Relaxed structures: NiZn

Biaxial strain was applied to NiZn in the (001) plane. Positive strain is tensile. The atoms and the rest of the lattice relaxed, so that the only stress is the imposed one.

NiZn (P4/mmm), -0.8% biaxial strain in the (001) plane, relaxed in PBE (VASP):
{"group": "P4/mmm", "cell": {"a": 2.695, "c": 3.322}, "sites": [["Ni", "1a", 0, 0, 0], ["Zn", "1d", 0.5, 0.5, 0.5]]}

NiZn (P4/mmm), -1.6% biaxial strain in the (001) plane, relaxed in PBE (VASP):
{"group": "P4/mmm", "cell": {"a": 2.673, "c": 3.36}, "sites": [["Ni", "1a", 0, 0, 0], ["Zn", "1d", 0.5, 0.5, 0.5]]}

NiZn (P4/mmm), -2.4% biaxial strain in the (001) plane, relaxed in PBE (VASP):
{"group": "P4/mmm", "cell": {"a": 2.651, "c": 3.399}, "sites": [["Ni", "1a", 0, 0, 0], ["Zn", "1d", 0.5, 0.5, 0.5]]}

NiZn (P4/mmm), -2.4% biaxial strain in the (001) plane, other dimensions held, relaxed in PBE (VASP):
{"group": "P4/mmm", "cell": {"a": 2.651, "c": 3.28}, "sites": [["Ni", "1a", 0, 0, 0], ["Zn", "1d", 0.5, 0.5, 0.5]]}
